Relaxed structures: MgCu4Sn

In MgCu4Sn, one Mg atom in 4 was replaced by Al, Ga or In. All runs used one cell of 24 atoms, in which the atoms and the lattice relaxed.

Al substituting for Mg in MgCu4Sn (F-43m), 1 in 4, relaxed in r2SCAN (VASP):
{"group": "P-43m", "cell": {"a": 6.973}, "sites": [["Al", "1b", 0.5, 0.5, 0.5], ["Cu", "4e", 0.1257, 0.1257, 0.8743], ["Cu", "12i", 0.1274, 0.3756, 0.6244], ["Mg", "3d", 0, 0, 0.5], ["Sn", "4e", 0.25, 0.25, 0.25]]}

Al substituting for Mg in MgCu4Sn (F-43m), 1 in 4, relaxed in PBEsol (VASP):
{"group": "P-43m", "cell": {"a": 6.954}, "sites": [["Al", "1b", 0.5, 0.5, 0.5], ["Cu", "4e", 0.1257, 0.1257, 0.8743], ["Cu", "12i", 0.1274, 0.3757, 0.6243], ["Mg", "3d", 0, 0, 0.5], ["Sn", "4e", 0.2498, 0.2498, 0.2498]]}

Ga substituting for Mg in MgCu4Sn (F-43m), 1 in 4, relaxed in r2SCAN (VASP):
{"group": "P-43m", "cell": {"a": 6.985}, "sites": [["Cu", "4e", 0.1255, 0.1255, 0.8745], ["Cu", "12i", 0.1253, 0.3746, 0.6254], ["Ga", "1b", 0.5, 0.5, 0.5], ["Mg", "3d", 0, 0, 0.5], ["Sn", "4e", 0.25, 0.25, 0.25]]}

Ga substituting for Mg in MgCu4Sn (F-43m), 1 in 4, relaxed in PBEsol (VASP):
{"group": "P-43m", "cell": {"a": 6.965}, "sites": [["Cu", "4e", 0.1255, 0.1255, 0.8745], ["Cu", "12i", 0.1253, 0.3747, 0.6253], ["Ga", "1b", 0.5, 0.5, 0.5], ["Mg", "3d", 0, 0, 0.5], ["Sn", "4e", 0.2501, 0.2501, 0.2501]]}

In substituting for Mg in MgCu4Sn (F-43m), 1 in 4, relaxed in r2SCAN (VASP):
{"group": "P-43m", "cell": {"a": 7.018}, "sites": [["Cu", "4e", 0.1254, 0.1254, 0.8746], ["Cu", "12i", 0.1236, 0.3738, 0.6262], ["In", "1b", 0.5, 0.5, 0.5], ["Mg", "3d", 0, 0, 0.5], ["Sn", "4e", 0.2455, 0.2455, 0.2455]]}

In substituting for Mg in MgCu4Sn (F-43m), 1 in 4, relaxed in PBEsol (VASP):
{"group": "P-43m", "cell": {"a": 6.995}, "sites": [["Cu", "4e", 0.1254, 0.1254, 0.8746], ["Cu", "12i", 0.1235, 0.3738, 0.6262], ["In", "1b", 0.5, 0.5, 0.5], ["Mg", "3d", 0, 0, 0.5], ["Sn", "4e", 0.2458, 0.2458, 0.2458]]}
